Relaxed structures: Hf2TaNbC4

In Hf2TaNbC4, every Nb atom was replaced by V or W. Each began in the structure of Hf2TaNbC4, and the atoms and the lattice relaxed within its symmetry.

Hf2TaVC4 (Cmmm), relaxed in PBEsol:
{"group": "Cmmm", "cell": {"a": 6.303, "b": 8.876, "c": 3.16}, "sites": [["C", "4h", 0.2443, 0.5, 0.5], ["C", "4i", 0, 0.2526, 0], ["Hf", "4f", 0.25, 0.25, 0.5], ["Ta", "2a", 0, 0, 0], ["V", "2b", 0, 0.5, 0]]}

Hf2TaWC4 (Cmmm), relaxed in PBEsol:
{"group": "Cmmm", "cell": {"a": 6.345, "b": 8.94, "c": 3.179}, "sites": [["C", "4h", 0.2473, 0.5, 0.5], ["C", "4i", 0, 0.2509, 0], ["Hf", "4f", 0.25, 0.25, 0.5], ["Ta", "2a", 0, 0, 0], ["W", "2b", 0, 0.5, 0]]}

Hf2TaVC4 (Cmmm), held on the lattice of Hf2TaNbC4, relaxed in r2SCAN:
{"group": "Cmmm", "cell": {"a": 6.445, "b": 9.08, "c": 3.217}, "sites": [["C", "4h", 0.247, 0.5, 0.5], ["C", "4i", 0, 0.2505, 0], ["Hf", "4f", 0.25, 0.25, 0.5], ["Ta", "2a", 0, 0, 0], ["V", "2b", 0, 0.5, 0]]}

Hf2TaVC4 (Cmmm), held on the lattice of Hf2TaNbC4, relaxed in PBEsol:
{"group": "Cmmm", "cell": {"a": 6.402, "b": 9.023, "c": 3.195}, "sites": [["C", "4h", 0.2456, 0.5, 0.5], ["C", "4i", 0, 0.2515, 0], ["Hf", "4f", 0.25, 0.25, 0.5], ["Ta", "2a", 0, 0, 0], ["V", "2b", 0, 0.5, 0]]}
